Relaxed structures: HgFeAl4Se8

Biaxial strain was applied to HgFeAl4Se8 in the (001) plane. Positive strain is tensile. The atoms and the rest of the lattice relaxed, so that the only stress is the imposed one.

HgFeAl4Se8 (F-43m), +0.75% biaxial strain in the (001) plane, spin-polarized, relaxed in PBEsol (VASP):
{"group": "I-4m2", "cell": {"a": 7.608, "c": 10.575}, "sites": [["Al", "8i", 0, 0.2516, 0.8742], ["Fe", "2b", 0, 0, 0.5], ["Hg", "2c", 0, 0.5, 0.25], ["Se", "8i", 0, 0.2204, 0.1125], ["Se", "8i", 0, 0.2659, 0.6309]]}

HgFeAl4Se8 (F-43m), +1.5% biaxial strain in the (001) plane, spin-polarized, relaxed in PBEsol (VASP):
{"group": "I-4m2", "cell": {"a": 7.664, "c": 10.471}, "sites": [["Al", "8i", 0, 0.2515, 0.8742], ["Fe", "2b", 0, 0, 0.5], ["Hg", "2c", 0, 0.5, 0.25], ["Se", "8i", 0, 0.2189, 0.114], ["Se", "8i", 0, 0.2674, 0.6295]]}

HgFeAl4Se8 (F-43m), +2.25% biaxial strain in the (001) plane, spin-polarized, relaxed in PBEsol (VASP):
{"group": "I-4m2", "cell": {"a": 7.721, "c": 10.368}, "sites": [["Al", "8i", 0, 0.2515, 0.8742], ["Fe", "2b", 0, 0, 0.5], ["Hg", "2c", 0, 0.5, 0.25], ["Se", "8i", 0, 0.2175, 0.1156], ["Se", "8i", 0, 0.2688, 0.6281]]}

HgFeAl4Se8 (F-43m), +2.25% biaxial strain in the (001) plane, other dimensions held, spin-polarized, relaxed in PBEsol (VASP):
{"group": "I-4m2", "cell": {"a": 7.721, "c": 10.679}, "sites": [["Al", "8i", 0, 0.2512, 0.8743], ["Fe", "2b", 0, 0, 0.5], ["Hg", "2c", 0, 0.5, 0.25], ["Se", "8i", 0, 0.2197, 0.1124], ["Se", "8i", 0, 0.2671, 0.6312]]}
